Computed properties of PbSn2ZnSe4 (P4mm)

This crystal was derived from PbSn2ZnTe4 (P4mm; itself made from PbTe by substitution) by replacing Te by Se.

How was it computed?
r2SCAN: meta-GGA DFT (VASP), gave the structure
PBEsol: plane-wave DFT (VASP), relaxed for itself
PET-MAD-S 1.6: machine-learned potential, relaxed for itself
SOGGA: plane-wave DFT (VASP), relaxed for itself

Computing times, on virtual CPUs of a shared AMD EPYC server
Method | k-points | One run
r2SCAN (VASP) | 10×10×4 | not given
r2SCAN (GPAW) | 10×10×4 | 5.2 min on 8 CPUs
PBEsol (VASP) | 10×10×4 | not given
SOGGA (VASP) | 10×10×4 | not given
HSE06 (VASP) | 10×10×4 | not given
PET-MAD-S 1.6 | n/a | under 1 s on 1 CPU
One run is the wall time to compute the 8-atom cell from scratch, at fixed geometry with those k-points, plus any analysis of its bands, orbitals and charges, which differs between methods. HSE06 (VASP) takes its exact exchange from every second k-point along each axis.

A machine-learned potential finds that this structure, once disturbed, distorts and gains at least 67 meV per atom. SOGGA is a GGA for solids, which keeps the gradient expansion to second order. The density of states is a broadened average over interpolated bands, and can be 20% or more from the value at the Fermi level itself.

Where are the atoms?
The crystal is tetragonal, P4mm (No. 99), with a = 4.219 Å, c = 11.815 Å. Its sites are Zn 1a (0, 0, 0.2482); Sn 1a (0, 0, 0.7675), 1b (1/2, 1/2, 0.0146); Se 1a (0, 0, 0.0187), 1b (1/2, 1/2, 0.2437), 1a (0, 0, 0.4587), 1b (1/2, 1/2, 0.7572); Pb 1b (1/2, 1/2, 0.4913).

What does the calculation predict?
Property | Method and value
Formation energy (eV/atom) | r2SCAN gives −0.441, PBEsol gives −0.394, PET-MAD-S 1.6 gives −0.447, SOGGA gives −0.383
Volume per atom (Å³) | r2SCAN gives 26.29, PBEsol gives 25.22, PET-MAD-S 1.6 gives 26.33, SOGGA gives 24.75
Density of states at E_F (states/eV per atom) | r2SCAN gives 0.06, PBEsol gives 0.11, SOGGA gives 0.12

It has no band gap in r2SCAN.

What is known of its stability?
At 0 K, PET-MAD-S 1.6 finds it unstable, with imaginary vibration at the zone centre (down to 119i cm⁻¹).